Relaxed structures: C7H8N4S

Biaxial strain was applied to C7H8N4S in the (001) plane. Positive strain is tensile. The atoms and the rest of the lattice relaxed, so that the only stress is the imposed one.

C7H8N4S (P21), -1% biaxial strain in the (001) plane, relaxed in HSE06+D3 (VASP):
{"group": "P2_1", "cell": {"a": 4.368, "b": 5.26, "c": 17.491, "beta": 93.88}, "sites": [["C", "2a", 0.0457, 0.0855, 0.3532], ["C", "2a", 0.217, 0.4353, 0.9439], ["C", "2a", 0.2564, 0.4421, 0.7433], ["C", "2a", 0.2664, 0.2185, 0.6225], ["C", "2a", 0.3462, 0.5854, 0.8795], ["C", "2a", 0.3716, 0.2425, 0.7003], ["C", "2a", 0.4209, 0.6142, 0.2474], ["H", "2a", 0.0033, 0.8523, 0.0755], ["H", "2a", 0.0365, 0.9034, 0.4548], ["H", "2a", 0.1867, 0.5578, 0.9931], ["H", "2a", 0.1917, 0.7368, 0.8587], ["H", "2a", 0.2165, 0.2128, 0.3802], ["H", "2a", 0.2788, 0.4498, 0.2561], ["H", "2a", 0.3719, 0.2811, 0.962], ["H", "2a", 0.4351, 0.1748, 0.1025], ["N", "2a", 0.0464, 0.6162, 0.7184], ["N", "2a", 0.0535, 0.4005, 0.6008], ["N", "2a", 0.3935, 0.4255, 0.8141], ["N", "2a", 0.4108, 0.7258, 0.1799], ["S", "2a", 0.3774, 0.0025, 0.5606]]}

C7H8N4S (P21), -1% biaxial strain in the (001) plane, relaxed in rVV10 (our DFT code):
{"group": "P2_1", "cell": {"a": 4.252, "b": 5.32, "c": 17.422, "beta": 92.34}, "sites": [["C", "2a", 0.0401, 0.0887, 0.3528], ["C", "2a", 0.2177, 0.439, 0.9472], ["C", "2a", 0.2655, 0.4417, 0.7439], ["C", "2a", 0.2746, 0.2161, 0.622], ["C", "2a", 0.356, 0.5869, 0.8814], ["C", "2a", 0.3809, 0.2395, 0.7001], ["C", "2a", 0.4109, 0.6087, 0.248], ["H", "2a", 0.0095, 0.8574, 0.0718], ["H", "2a", 0.0314, 0.9052, 0.4557], ["H", "2a", 0.1847, 0.5613, 0.9969], ["H", "2a", 0.1986, 0.7382, 0.8608], ["H", "2a", 0.2125, 0.2179, 0.3794], ["H", "2a", 0.2684, 0.4423, 0.2569], ["H", "2a", 0.3757, 0.2849, 0.965], ["H", "2a", 0.4172, 0.1734, 0.1014], ["N", "2a", 0.0533, 0.6185, 0.7196], ["N", "2a", 0.0596, 0.4015, 0.6004], ["N", "2a", 0.3978, 0.72, 0.1792], ["N", "2a", 0.4042, 0.4249, 0.8151], ["S", "2a", 0.3875, 0.9966, 0.5585]]}

C7H8N4S (P21), -1% biaxial strain in the (001) plane, relaxed in r2SCAN+D3(BJ) (our DFT code):
{"group": "P2_1", "cell": {"a": 4.235, "b": 5.356, "c": 17.339, "beta": 91.8}, "sites": [["C", "2a", 0.0388, 0.086, 0.3532], ["C", "2a", 0.2167, 0.4388, 0.9456], ["C", "2a", 0.2641, 0.4418, 0.7428], ["C", "2a", 0.2737, 0.2175, 0.6213], ["C", "2a", 0.3545, 0.5851, 0.8797], ["C", "2a", 0.3792, 0.2413, 0.6991], ["C", "2a", 0.4141, 0.6123, 0.2492], ["H", "2a", 0.0092, 0.8582, 0.073], ["H", "2a", 0.0287, 0.9038, 0.4555], ["H", "2a", 0.1827, 0.5592, 0.9953], ["H", "2a", 0.1977, 0.7343, 0.8594], ["H", "2a", 0.2096, 0.2135, 0.3798], ["H", "2a", 0.2728, 0.4474, 0.2582], ["H", "2a", 0.3745, 0.287, 0.963], ["H", "2a", 0.4191, 0.1701, 0.1037], ["N", "2a", 0.0537, 0.6161, 0.7187], ["N", "2a", 0.0611, 0.4012, 0.6001], ["N", "2a", 0.402, 0.4252, 0.8135], ["N", "2a", 0.4022, 0.7235, 0.181], ["S", "2a", 0.3856, 0.0004, 0.5583]]}

C7H8N4S (P21), -2% biaxial strain in the (001) plane, relaxed in HSE06+D3 (VASP):
{"group": "P2_1", "cell": {"a": 4.324, "b": 5.207, "c": 17.625, "beta": 94.0}, "sites": [["C", "2a", 0.0485, 0.0913, 0.3528], ["C", "2a", 0.2155, 0.4305, 0.9427], ["C", "2a", 0.2541, 0.4428, 0.7432], ["C", "2a", 0.2656, 0.221, 0.6226], ["C", "2a", 0.3427, 0.584, 0.8788], ["C", "2a", 0.3707, 0.2425, 0.7001], ["C", "2a", 0.4213, 0.6109, 0.248], ["H", "2a", 0.0057, 0.8439, 0.0766], ["H", "2a", 0.0378, 0.9107, 0.4541], ["H", "2a", 0.183, 0.554, 0.9914], ["H", "2a", 0.1843, 0.7358, 0.8585], ["H", "2a", 0.2203, 0.2211, 0.3795], ["H", "2a", 0.2778, 0.445, 0.2566], ["H", "2a", 0.3747, 0.2766, 0.9608], ["H", "2a", 0.4372, 0.1759, 0.1034], ["N", "2a", 0.0432, 0.6198, 0.7185], ["N", "2a", 0.0518, 0.4059, 0.6013], ["N", "2a", 0.3906, 0.4239, 0.8136], ["N", "2a", 0.4123, 0.7215, 0.1806], ["S", "2a", 0.3778, 0.0056, 0.5604]]}

C7H8N4S (P21), -2% biaxial strain in the (001) plane, relaxed in r2SCAN+D3(BJ) (our DFT code):
{"group": "P2_1", "cell": {"a": 4.193, "b": 5.301, "c": 17.474, "beta": 91.98}, "sites": [["C", "2a", 0.0414, 0.0916, 0.3528], ["C", "2a", 0.215, 0.4347, 0.9443], ["C", "2a", 0.2622, 0.4424, 0.7426], ["C", "2a", 0.2729, 0.2194, 0.6215], ["C", "2a", 0.3514, 0.5841, 0.8789], ["C", "2a", 0.3783, 0.2408, 0.699], ["C", "2a", 0.4146, 0.6087, 0.2496], ["H", "2a", 0.012, 0.8509, 0.0742], ["H", "2a", 0.0297, 0.9104, 0.4548], ["H", "2a", 0.1789, 0.5562, 0.9935], ["H", "2a", 0.1911, 0.7341, 0.859], ["H", "2a", 0.2133, 0.2214, 0.3791], ["H", "2a", 0.2721, 0.4421, 0.2585], ["H", "2a", 0.3769, 0.2829, 0.9617], ["H", "2a", 0.4208, 0.1716, 0.1046], ["N", "2a", 0.0512, 0.6196, 0.7188], ["N", "2a", 0.0595, 0.4062, 0.6006], ["N", "2a", 0.3997, 0.4236, 0.813], ["N", "2a", 0.4036, 0.7191, 0.1816], ["S", "2a", 0.3855, 0.0027, 0.5583]]}

C7H8N4S (P21), -3% biaxial strain in the (001) plane, relaxed in HSE06+D3 (VASP):
{"group": "P2_1", "cell": {"a": 4.28, "b": 5.153, "c": 17.732, "beta": 94.13}, "sites": [["C", "2a", 0.0514, 0.0973, 0.3521], ["C", "2a", 0.2141, 0.4252, 0.942], ["C", "2a", 0.2522, 0.4439, 0.7434], ["C", "2a", 0.2654, 0.2238, 0.623], ["C", "2a", 0.3392, 0.5826, 0.8786], ["C", "2a", 0.3701, 0.2425, 0.7002], ["C", "2a", 0.4214, 0.6077, 0.2481], ["H", "2a", 0.0084, 0.836, 0.0773], ["H", "2a", 0.0386, 0.9181, 0.4532], ["H", "2a", 0.1768, 0.7348, 0.8587], ["H", "2a", 0.1798, 0.5488, 0.9905], ["H", "2a", 0.2245, 0.2294, 0.3784], ["H", "2a", 0.2767, 0.44, 0.2566], ["H", "2a", 0.3772, 0.271, 0.9598], ["H", "2a", 0.4395, 0.1774, 0.1036], ["N", "2a", 0.0404, 0.6236, 0.719], ["N", "2a", 0.0502, 0.4115, 0.602], ["N", "2a", 0.3886, 0.4226, 0.8135], ["N", "2a", 0.4132, 0.7176, 0.1809], ["S", "2a", 0.378, 0.0091, 0.5603]]}

C7H8N4S (P21), -3% biaxial strain in the (001) plane, relaxed in rVV10 (our DFT code):
{"group": "P2_1", "cell": {"a": 4.166, "b": 5.212, "c": 17.684, "beta": 92.76}, "sites": [["C", "2a", 0.0458, 0.1003, 0.3514], ["C", "2a", 0.2152, 0.43, 0.9451], ["C", "2a", 0.2616, 0.4431, 0.7441], ["C", "2a", 0.2732, 0.2208, 0.6227], ["C", "2a", 0.3496, 0.5846, 0.8804], ["C", "2a", 0.3789, 0.2385, 0.7003], ["C", "2a", 0.4124, 0.6012, 0.2483], ["H", "2a", 0.0149, 0.8428, 0.0735], ["H", "2a", 0.0333, 0.9196, 0.4539], ["H", "2a", 0.1794, 0.5542, 0.9941], ["H", "2a", 0.1846, 0.737, 0.8605], ["H", "2a", 0.2206, 0.2341, 0.3775], ["H", "2a", 0.2675, 0.4313, 0.2569], ["H", "2a", 0.3814, 0.2755, 0.9627], ["H", "2a", 0.4206, 0.1765, 0.1025], ["N", "2a", 0.048, 0.6255, 0.7203], ["N", "2a", 0.0561, 0.4121, 0.6018], ["N", "2a", 0.3996, 0.4216, 0.8147], ["N", "2a", 0.4007, 0.7109, 0.18], ["S", "2a", 0.387, 0.0032, 0.5584]]}

C7H8N4S (P21), -3% biaxial strain in the (001) plane, relaxed in r2SCAN+D3(BJ) (our DFT code):
{"group": "P2_1", "cell": {"a": 4.15, "b": 5.247, "c": 17.592, "beta": 92.17}, "sites": [["C", "2a", 0.0442, 0.0973, 0.3521], ["C", "2a", 0.2131, 0.4308, 0.9435], ["C", "2a", 0.26, 0.4429, 0.7428], ["C", "2a", 0.272, 0.2216, 0.622], ["C", "2a", 0.3485, 0.5829, 0.8786], ["C", "2a", 0.3769, 0.2401, 0.6992], ["C", "2a", 0.4157, 0.6049, 0.2496], ["H", "2a", 0.0159, 0.8452, 0.0749], ["H", "2a", 0.0309, 0.9174, 0.4539], ["H", "2a", 0.1763, 0.553, 0.9924], ["H", "2a", 0.1852, 0.734, 0.8591], ["H", "2a", 0.2173, 0.2296, 0.378], ["H", "2a", 0.2722, 0.4365, 0.2583], ["H", "2a", 0.3781, 0.2782, 0.9607], ["H", "2a", 0.4218, 0.1723, 0.105], ["N", "2a", 0.0484, 0.6231, 0.7193], ["N", "2a", 0.0577, 0.4113, 0.6013], ["N", "2a", 0.397, 0.4217, 0.8129], ["N", "2a", 0.4055, 0.7145, 0.1818], ["S", "2a", 0.3852, 0.0053, 0.5584]]}

C7H8N4S (P21), -3% biaxial strain in the (001) plane, other dimensions held, relaxed in HSE06+D3 (VASP):
{"group": "P2_1", "cell": {"a": 4.28, "b": 5.153, "c": 17.37, "beta": 93.63}, "sites": [["C", "2a", 0.0466, 0.0916, 0.3519], ["C", "2a", 0.2176, 0.4329, 0.9464], ["C", "2a", 0.2604, 0.4435, 0.7449], ["C", "2a", 0.2699, 0.2173, 0.623], ["C", "2a", 0.3496, 0.5882, 0.8821], ["C", "2a", 0.3775, 0.2401, 0.7012], ["C", "2a", 0.4126, 0.608, 0.2463], ["H", "2a", 0.0073, 0.8495, 0.0734], ["H", "2a", 0.0376, 0.9074, 0.4544], ["H", "2a", 0.187, 0.5546, 0.9967], ["H", "2a", 0.191, 0.7424, 0.8616], ["H", "2a", 0.221, 0.2221, 0.3787], ["H", "2a", 0.2679, 0.4399, 0.2548], ["H", "2a", 0.3752, 0.2743, 0.9635], ["H", "2a", 0.4281, 0.1798, 0.0995], ["N", "2a", 0.0472, 0.6217, 0.7202], ["N", "2a", 0.0538, 0.4034, 0.6016], ["N", "2a", 0.3988, 0.4256, 0.816], ["N", "2a", 0.4031, 0.7207, 0.1782], ["S", "2a", 0.383, 0.9998, 0.5596]]}

C7H8N4S (P21), -3% biaxial strain in the (001) plane, other dimensions held, relaxed in rVV10 (our DFT code):
{"group": "P2_1", "cell": {"a": 4.166, "b": 5.212, "c": 17.266, "beta": 91.99}, "sites": [["C", "2a", 0.0399, 0.094, 0.3512], ["C", "2a", 0.2185, 0.4377, 0.95], ["C", "2a", 0.2715, 0.4432, 0.7457], ["C", "2a", 0.2794, 0.2138, 0.6227], ["C", "2a", 0.3608, 0.5913, 0.8842], ["C", "2a", 0.3878, 0.2361, 0.7015], ["C", "2a", 0.402, 0.6018, 0.2462], ["H", "2a", 0.0127, 0.8557, 0.0696], ["H", "2a", 0.0319, 0.9069, 0.4551], ["H", "2a", 0.1839, 0.559, 0.0009], ["H", "2a", 0.2004, 0.7458, 0.8636], ["H", "2a", 0.2158, 0.2259, 0.3777], ["H", "2a", 0.2572, 0.4315, 0.2549], ["H", "2a", 0.3789, 0.2791, 0.9668], ["H", "2a", 0.4086, 0.1799, 0.0983], ["N", "2a", 0.0568, 0.624, 0.7216], ["N", "2a", 0.0608, 0.4029, 0.6014], ["N", "2a", 0.3886, 0.7157, 0.1769], ["N", "2a", 0.4121, 0.4263, 0.8173], ["S", "2a", 0.3922, 0.9921, 0.5577]]}

C7H8N4S (P21), -3% biaxial strain in the (001) plane, other dimensions held, relaxed in r2SCAN+D3(BJ) (our DFT code):
{"group": "P2_1", "cell": {"a": 4.15, "b": 5.247, "c": 17.223, "beta": 91.5}, "sites": [["C", "2a", 0.0401, 0.0917, 0.3517], ["C", "2a", 0.2169, 0.4368, 0.948], ["C", "2a", 0.2683, 0.4434, 0.7444], ["C", "2a", 0.2767, 0.2158, 0.6221], ["C", "2a", 0.358, 0.5887, 0.8821], ["C", "2a", 0.3841, 0.2384, 0.7003], ["C", "2a", 0.407, 0.6057, 0.2477], ["H", "2a", 0.0133, 0.8559, 0.0711], ["H", "2a", 0.0304, 0.9068, 0.4548], ["H", "2a", 0.1818, 0.5563, 0.9987], ["H", "2a", 0.1977, 0.741, 0.862], ["H", "2a", 0.2148, 0.222, 0.378], ["H", "2a", 0.2637, 0.4369, 0.2565], ["H", "2a", 0.3772, 0.2805, 0.9644], ["H", "2a", 0.412, 0.1762, 0.1011], ["N", "2a", 0.0551, 0.6218, 0.7205], ["N", "2a", 0.0608, 0.4034, 0.6011], ["N", "2a", 0.3947, 0.7191, 0.1791], ["N", "2a", 0.4081, 0.4263, 0.8154], ["S", "2a", 0.3891, 0.9959, 0.5578]]}
